Relaxed structures: Sr3Al11

In Sr3Al11, one Al atom in 22 (12-fold site) was replaced by Ga, Ge or Tl. All runs used one cell of 28 atoms, in which the atoms and the lattice relaxed.

Sr3Al11 (C2/m), relaxed in r2SCAN (our DFT code):
{"group": "C2/m", "cell": {"a": 13.944, "b": 10.292, "c": 4.489, "beta": 108.74}, "sites": [["Al", "2b", 0, 0.5, 0], ["Al", "4h", 0, 0.291, 0.5], ["Al", "8j", 0.1402, 0.2758, 0.1402], ["Al", "8j", 0.1612, 0.1328, 0.6613], ["Sr", "2a", 0, 0, 0], ["Sr", "4i", 0.1894, 0.5, 0.6892]]}

Sr3Al11 (C2/m), relaxed in PBEsol (our DFT code):
{"group": "C2/m", "cell": {"a": 13.814, "b": 10.227, "c": 4.46, "beta": 108.74}, "sites": [["Al", "2b", 0, 0.5, 0], ["Al", "4h", 0, 0.2932, 0.5], ["Al", "8j", 0.14, 0.2761, 0.14], ["Al", "8j", 0.1611, 0.1319, 0.6612], ["Sr", "2a", 0, 0, 0], ["Sr", "4i", 0.1896, 0.5, 0.6893]]}

Sr3Al11 (C2/m), relaxed in SOGGA (VASP):
{"group": "C2/m", "cell": {"a": 13.777, "b": 10.199, "c": 4.45, "beta": 108.77}, "sites": [["Al", "2b", 0, 0.5, 0], ["Al", "4h", 0, 0.2939, 0.5], ["Al", "8j", 0.1393, 0.2764, 0.1393], ["Al", "8j", 0.1613, 0.1321, 0.6613], ["Sr", "2a", 0, 0, 0], ["Sr", "4i", 0.1899, 0.5, 0.6897]]}

Sr3Al11 (C2/m), relaxed in r2SCAN+SOC (our DFT code):
{"group": "C2/m", "cell": {"a": 13.94, "b": 10.286, "c": 4.49, "beta": 108.71}, "sites": [["Al", "2b", 0, 0.5, 0], ["Al", "4h", 0, 0.2908, 0.5], ["Al", "8j", 0.14, 0.2757, 0.14], ["Al", "8j", 0.1614, 0.1328, 0.6615], ["Sr", "2a", 0, 0, 0], ["Sr", "4i", 0.1893, 0.5, 0.6891]]}

Sr3Al11 (C2/m), relaxed in HSE06 (our DFT code):
{"group": "C2/m", "cell": {"a": 13.91, "b": 10.31, "c": 4.493, "beta": 108.76}, "sites": [["Al", "2b", 0, 0.5, 0], ["Al", "4h", 0, 0.2926, 0.5], ["Al", "8j", 0.142, 0.2756, 0.1421], ["Al", "8j", 0.1602, 0.1317, 0.6603], ["Sr", "2a", 0, 0, 0], ["Sr", "4i", 0.1894, 0.5, 0.689]]}

Ga substituting for Al (12-fold site) in Sr3Al11 (C2/m), 1 in 22, relaxed in r2SCAN (our DFT code):
{"group": "C2/m", "cell": {"a": 13.913, "b": 10.381, "c": 8.94, "beta": 108.81}, "sites": [["Al", "2d", 0, 0.5, 0.5], ["Al", "8j", 0.0001, 0.2865, 0.2518], ["Al", "8j", 0.1395, 0.2756, 0.5698], ["Al", "8j", 0.1413, 0.2724, 0.0707], ["Al", "8j", 0.1627, 0.1314, 0.8308], ["Al", "8j", 0.163, 0.1314, 0.3322], ["Ga", "2b", 0, 0.5, 0], ["Sr", "2a", 0, 0, 0], ["Sr", "2c", 0, 0, 0.5], ["Sr", "4i", 0.1859, 0.5, 0.3412], ["Sr", "4i", 0.1863, 0.5, 0.8452]]}

Ga substituting for Al (12-fold site) in Sr3Al11 (C2/m), 1 in 22, relaxed in PBEsol (our DFT code):
{"group": "C2/m", "cell": {"a": 13.794, "b": 10.299, "c": 8.891, "beta": 108.89}, "sites": [["Al", "2d", 0, 0.5, 0.5], ["Al", "8j", 0, 0.2896, 0.7483], ["Al", "8j", 0.1399, 0.2759, 0.57], ["Al", "8j", 0.1402, 0.2737, 0.0701], ["Al", "8j", 0.1624, 0.1309, 0.3317], ["Al", "8j", 0.1626, 0.131, 0.8309], ["Ga", "2b", 0, 0.5, 0], ["Sr", "2a", 0, 0, 0], ["Sr", "2c", 0, 0, 0.5], ["Sr", "4i", 0.1867, 0.5, 0.342], ["Sr", "4i", 0.1871, 0.5, 0.8452]]}

Ga substituting for Al (12-fold site) in Sr3Al11 (C2/m), 1 in 22, relaxed in SOGGA (VASP):
{"group": "C2/m", "cell": {"a": 13.755, "b": 10.261, "c": 8.877, "beta": 108.9}, "sites": [["Al", "2d", 0, 0.5, 0.5], ["Al", "8j", 0.0001, 0.2905, 0.7482], ["Al", "8j", 0.139, 0.2745, 0.0696], ["Al", "8j", 0.1392, 0.2761, 0.5696], ["Al", "8j", 0.1625, 0.1312, 0.3315], ["Al", "8j", 0.1628, 0.1314, 0.8313], ["Ga", "2b", 0, 0.5, 0], ["Sr", "2a", 0, 0, 0], ["Sr", "2c", 0, 0, 0.5], ["Sr", "4i", 0.1873, 0.5, 0.3424], ["Sr", "4i", 0.1875, 0.5, 0.8453]]}

Ga substituting for Al (12-fold site) in Sr3Al11 (C2/m), 1 in 22, relaxed in HSE06 (our DFT code):
{"group": "C2/m", "cell": {"a": 13.903, "b": 10.401, "c": 8.944, "beta": 108.83}, "sites": [["Al", "2d", 0, 0.5, 0.5], ["Al", "8j", 0, 0.2885, 0.2516], ["Al", "8j", 0.1417, 0.2757, 0.5709], ["Al", "8j", 0.143, 0.2723, 0.0716], ["Al", "8j", 0.1616, 0.1306, 0.8302], ["Al", "8j", 0.1617, 0.1305, 0.3316], ["Ga", "2b", 0, 0.5, 0], ["Sr", "2a", 0, 0, 0], ["Sr", "2c", 0, 0, 0.5], ["Sr", "4i", 0.1862, 0.5, 0.3416], ["Sr", "4i", 0.1868, 0.5, 0.8453]]}

Ge substituting for Al (12-fold site) in Sr3Al11 (C2/m), 1 in 22, relaxed in r2SCAN (our DFT code) (doubtful: the cells may differ in a second way, such as a distortion that only some of them made, so their differences needn't come from the stated change):
28
Lattice="2.1784 -5.7925 6.403 2.1784 5.7925 6.403 -8.6374 0 -0.0262" pbc="T T T"
Al -6.505 -1.272 2.154
Al -2.184 1.305 2.183
Al -6.439 1.38 2.237
Al -2.117 -1.344 2.251
Al -6.474 -2.938 4.249
Al -2.159 2.963 4.279
Sr -4.344 0.006 4.388
Sr 0.031 -0.026 4.419
Al -2.219 -2.805 4.497
Al -6.529 2.857 4.48
Sr 2.164 -5.748 6.417
Al -4.289 -2.949 6.39
Al -0.022 -2.949 6.419
Ge 2.164 -1.42 6.417
Al -2.155 1.352 6.404
Al -4.323 2.944 6.409
Al 0.013 2.944 6.399
Sr -2.155 5.745 6.404
Al -2.091 -2.805 8.312
Al 2.219 2.857 8.328
Sr -4.341 -0.026 8.389
Sr 0.034 0.006 8.42
Al -2.151 2.963 8.529
Al 2.164 -2.938 8.559
Al -2.194 -1.344 10.557
Al -2.126 1.305 10.625
Al 2.129 1.38 10.571
Al 2.194 -1.272 10.655

Ge substituting for Al (12-fold site) in Sr3Al11 (C2/m), 1 in 22, relaxed in PBEsol (our DFT code) (doubtful: it relaxed to a cell whose proportions differ from the given one's by over 8%):
28
Lattice="2.2 -5.4198 6.438 2.2 5.4198 6.438 -8.7413 0 -0.0202" pbc="T T T"
Sr -4.386 -0.001 0.004
Al -6.584 -1.239 2.074
Al -2.278 1.288 2.136
Al -2.166 -1.376 2.249
Al -6.487 1.43 2.237
Sr -4.429 0.022 4.233
Sr 0.055 -0.022 4.229
Al -6.521 -2.66 4.345
Al -2.157 2.614 4.448
Al -6.597 2.547 4.719
Al -2.218 -2.362 4.817
Al -4.443 -2.577 6.434
Al -2.186 0.65 6.442
Al -4.277 2.529 6.433
Sr 2.185 -5.347 6.452
Al 0.071 -2.577 6.45
Ge 2.185 -0.948 6.452
Al -0.094 2.529 6.451
Al -2.154 -2.362 8.067
Al 2.226 2.547 8.165
Al -2.214 2.614 8.437
Al 2.149 -2.66 8.54
Sr -4.427 -0.022 8.655
Sr 0.057 0.022 8.651
Al -2.205 -1.376 10.635
Al 2.116 1.43 10.648
Al -2.093 1.288 10.749
Al 2.212 -1.239 10.81

Ge substituting for Al (12-fold site) in Sr3Al11 (C2/m), 1 in 22, relaxed in HSE06 (our DFT code) (doubtful: the cells may differ in a second way, such as a distortion that only some of them made, so their differences needn't come from the stated change):
28
Lattice="2.1861 -5.7852 6.3892 2.1861 5.7852 6.3892 -8.6479 0 -0.033" pbc="T T T"
Al -6.508 -1.263 2.138
Al -2.109 -1.348 2.244
Al -2.185 1.297 2.175
Al -6.436 1.388 2.231
Al -6.479 -2.932 4.233
Al -2.16 2.955 4.273
Sr -4.344 0.006 4.364
Sr 0.037 -0.023 4.397
Al -2.229 -2.78 4.513
Al -6.544 2.841 4.496
Sr 2.171 -5.738 6.403
Al -4.301 -2.937 6.367
Al -0.004 -2.937 6.406
Ge 2.171 -1.4 6.403
Al -2.153 1.301 6.387
Al -4.303 2.929 6.395
Al -0.003 2.929 6.379
Sr -2.153 5.744 6.387
Al -2.076 -2.78 8.26
Al 2.238 2.841 8.277
Sr -4.342 -0.023 8.377
Sr 0.039 0.006 8.409
Al 2.174 -2.932 8.541
Al -2.145 2.955 8.5
Al -2.197 -1.348 10.53
Al 2.131 1.388 10.543
Al 2.203 -1.263 10.636
Al -2.12 1.297 10.599

Tl substituting for Al (12-fold site) in Sr3Al11 (C2/m), 1 in 22, relaxed in r2SCAN (our DFT code):
{"group": "C2/m", "cell": {"a": 14.018, "b": 10.435, "c": 9.005, "beta": 108.78}, "sites": [["Al", "2d", 0, 0.5, 0.5], ["Al", "8j", 0.0003, 0.2834, 0.2593], ["Al", "8j", 0.1405, 0.2748, 0.5708], ["Al", "8j", 0.1509, 0.2657, 0.0746], ["Al", "8j", 0.1607, 0.1296, 0.8286], ["Al", "8j", 0.163, 0.131, 0.3331], ["Sr", "2a", 0, 0, 0], ["Sr", "2c", 0, 0, 0.5], ["Sr", "4i", 0.1866, 0.5, 0.8435], ["Sr", "4i", 0.1867, 0.5, 0.3434], ["Tl", "2b", 0, 0.5, 0]]}

Tl substituting for Al (12-fold site) in Sr3Al11 (C2/m), 1 in 22, relaxed in PBEsol (our DFT code):
{"group": "C2/m", "cell": {"a": 13.88, "b": 10.362, "c": 8.943, "beta": 108.88}, "sites": [["Al", "2d", 0, 0.5, 0.5], ["Al", "8j", 0, 0.2858, 0.7434], ["Al", "8j", 0.1404, 0.2755, 0.5706], ["Al", "8j", 0.1475, 0.2671, 0.0731], ["Al", "8j", 0.1615, 0.1293, 0.8288], ["Al", "8j", 0.1626, 0.1304, 0.3331], ["Sr", "2a", 0, 0, 0], ["Sr", "2c", 0, 0, 0.5], ["Sr", "4i", 0.1874, 0.5, 0.3444], ["Sr", "4i", 0.1878, 0.5, 0.8435], ["Tl", "2b", 0, 0.5, 0]]}

Tl substituting for Al (12-fold site) in Sr3Al11 (C2/m), 1 in 22, relaxed in SOGGA (VASP):
{"group": "C2/m", "cell": {"a": 13.835, "b": 10.331, "c": 8.92, "beta": 108.89}, "sites": [["Al", "2d", 0, 0.5, 0.5], ["Al", "8j", 0, 0.2865, 0.7444], ["Al", "8j", 0.1396, 0.2759, 0.5702], ["Al", "8j", 0.1463, 0.2677, 0.0726], ["Al", "8j", 0.1617, 0.1295, 0.8288], ["Al", "8j", 0.1627, 0.1306, 0.3332], ["Sr", "2a", 0, 0, 0], ["Sr", "2c", 0, 0, 0.5], ["Sr", "4i", 0.1878, 0.5, 0.3446], ["Sr", "4i", 0.1882, 0.5, 0.8437], ["Tl", "2b", 0, 0.5, 0]]}

Tl substituting for Al (12-fold site) in Sr3Al11 (C2/m), 1 in 22, relaxed in r2SCAN+SOC (our DFT code):
{"group": "C2/m", "cell": {"a": 14.013, "b": 10.429, "c": 9.006, "beta": 108.79}, "sites": [["Al", "2d", 0, 0.5, 0.5], ["Al", "8j", 0.0003, 0.2837, 0.2596], ["Al", "8j", 0.1407, 0.2748, 0.5709], ["Al", "8j", 0.1504, 0.2661, 0.0744], ["Al", "8j", 0.1607, 0.1298, 0.8288], ["Al", "8j", 0.1629, 0.1311, 0.3329], ["Sr", "2a", 0, 0, 0], ["Sr", "2c", 0, 0, 0.5], ["Sr", "4i", 0.1865, 0.5, 0.8437], ["Sr", "4i", 0.1867, 0.5, 0.3432], ["Tl", "2b", 0, 0.5, 0]]}

Tl substituting for Al (12-fold site) in Sr3Al11 (C2/m), 1 in 22, relaxed in HSE06 (our DFT code):
{"group": "C2/m", "cell": {"a": 14.001, "b": 10.441, "c": 9.014, "beta": 108.84}, "sites": [["Al", "2d", 0, 0.5, 0.5], ["Al", "8j", 0.0001, 0.2855, 0.2593], ["Al", "8j", 0.1427, 0.2747, 0.5718], ["Al", "8j", 0.1504, 0.2664, 0.0744], ["Al", "8j", 0.1603, 0.1292, 0.8285], ["Al", "8j", 0.1617, 0.1303, 0.3321], ["Sr", "2a", 0, 0, 0], ["Sr", "2c", 0, 0, 0.5], ["Sr", "4i", 0.1873, 0.5, 0.8433], ["Sr", "4i", 0.1874, 0.5, 0.3444], ["Tl", "2b", 0, 0.5, 0]]}
